Crystal record: LiAu2ZnAl (P3m1)

LiAu2ZnAl was derived from MgAu2ZnAl (P3m1) by replacing Mg by Li.

We optimised the atoms and lattice with plane-wave r2SCAN in our DFT code, keeping the symmetry. For comparison we relaxed it with the hybrid HSE06 (our DFT code).

Computing times, on virtual CPUs of a shared AMD EPYC server
Method | k-points | One run
r2SCAN (our DFT code) | 10×10×8 | 57 s on 1 CPU
r2SCAN-L (VASP) | 10×10×8 | not given
LAK (VASP) | 10×10×8 | not given
HSE06 (our DFT code) | 8×8×7 | 56 s on 4 CPUs
One run is the wall time to compute the 5-atom cell from scratch, at fixed geometry with those k-points, plus any analysis of its bands, orbitals and charges, which differs between methods.

The plasma energy is the unscreened one, from the bands' slopes on the Fermi surface, which was sampled on a fine grid of its own, and not on the k-mesh. It is not the plasmon's energy, which is shifted by transitions between bands. Among metals that have been measured, Drude fits to optical data mostly come within 10% of such values for simple and noble metals. They are up to about 40% lower for transition metals and their compounds, and lower still for strongly correlated ones. The mean over directions is a root mean square. Spin-orbit coupling can matter with Au: in tests on metals with 5d elements, it lowered the plasma energy by 5% typically and 17% at most. The resistivity is only the part that phonons cause in a perfect, ordered crystal, by the Boltzmann equation with harmonic phonons and no thermal expansion. In tests, half of 74 compounds measured 1.1 to 2 times r2SCAN's value, or 1.2 to 2.1 times PBEsol's, in part from their defects. A quarter measured more, carbides often several times as much, and a few about a third less than was computed. Spin-orbit coupling is left out, and can matter with Au: in tests with Ta, W, Re, Ir and Pt, leaving it out put the resistivity 4 to 36% low. The mean over directions is the inverse of the mean conductivity, and is near a polycrystal's value. HSE06 tends to make a metal's bands too wide and its moments too large, so a GGA is often nearer to measurement.

Method | Formation energy (eV/atom) | Volume per atom (Å³) | Resistivity from phonons at 300 K (mean over directions), in μΩ cm | Drude plasma energy (mean over directions), in eV
r2SCAN | −0.433 | 16.91 | 10.8 | 7.10
HSE06 | −0.418 | 17.07 | n/a | n/a

It has no band gap in r2SCAN. It has none in HSE06 either.

At 0 K, r2SCAN finds no imaginary vibration in a supercell of 160 atoms.

The crystal is trigonal (P3m1). Its primitive cell in JSON:
{"lattice_angstrom": [[4.3322, 0.0, 0.0], [-2.1661, 3.7518, 0.0], [0.0, 0.0, 5.2024]], "species": ["Li", "Al", "Zn", "Au", "Au"], "fractional": [[0.0, 0.0, 0.9915], [0.6667, 0.3333, 0.362], [0.3333, 0.6667, 0.6644], [0.3333, 0.6667, 0.178], [0.6667, 0.3333, 0.8478]]}